Computed properties of Mg3ZnHgSTe4 (Cm)

This crystal was derived from Cd3Zn2STe4 (R3m; itself made from CdTe by substitution) by replacing Cd by Mg, then replacing 50% of the Zn by Hg in an ordered pattern.

The geometry is from PBEsol (our DFT code, 420 eV cutoff) under symmetry constraints. Values from the hybrid HSE06 (our DFT code) follow a separate relaxation.

Computing times, on virtual CPUs of a shared AMD EPYC server
Method | k-points | One run
PBEsol (our DFT code) | 5×3×5 | 2.4 min on 2 CPUs
r2SCAN (our DFT code) | 5×3×5 | 1.9 min on 2 CPUs
M06-SX (VASP) | 3×2×3 | not given
HSE06 (our DFT code) | 4×2×4 | 1.9 min on 8 CPUs
HSE06 (VASP) | 3×2×3 | not given
One run is the wall time to compute the 20-atom cell from scratch, at fixed geometry with those k-points, plus any analysis of its bands, orbitals and charges, which differs between methods. Semilocal runs correct the energies, forces and stresses of HSE06 (our DFT code) for a coarse k-mesh, and a single run's time leaves them out.

A machine-learned potential finds that this structure, once disturbed, distorts and gains at least 8 meV per atom. Spin-orbit coupling is left out of the properties listed below, though the crystal holds Hg and Te. The formation energy's elemental references include the S8 molecule. The HSE06 k-mesh is coarse, which can put its gap about 0.1 eV off.

data_Mg3ZnHgSTe4
_symmetry_space_group_name_H-M 'Cm'
_symmetry_Int_Tables_number 8
_cell_length_a 36.145
_cell_length_b 4.405
_cell_length_c 7.636
_cell_angle_alpha 90
_cell_angle_beta 93.95
_cell_angle_gamma 90
loop_
_atom_site_label
_atom_site_fract_x
_atom_site_fract_y
_atom_site_fract_z
S1 0.9216 0 0.9537
S2 0.4231 0 0.4967
Hg1 0.9048 0 0.3061
Zn1 0.407 0 0.8005
Zn2 0.306 0 0.0969
Hg2 0.8044 0 0.6062
Mg1 0.9888 0 0.9919
Mg2 0.4906 0 0.5038
Mg3 0.7022 0 0.905
Mg4 0.201 0 0.3916
Mg5 0.0976 0 0.699
Mg6 0.5936 0 0.1976
Te1 0.8279 0 0.2633
Te2 0.3338 0 0.7907
Te3 0.2331 0 0.0747
Te4 0.7271 0 0.5744
Te5 0.6255 0 0.8795
Te6 0.1241 0 0.3699
Te7 0.021 0 0.6752
Te8 0.5168 0 0.1733

At 0 K, the machine-learned potential PET-MAD-S 1.6+D3(BJ) finds no imaginary vibration in a supercell of 40 atoms.

Band gap (eV): PBEsol gives 0.21, HSE06 gives 1.00
Formation energy (eV/atom): PBEsol gives −0.618, HSE06 gives −0.808
Volume per atom (Å³): PBEsol gives 30.33, HSE06 gives 30.95

The PBEsol gap is so narrow that the bands may be crossed or inverted.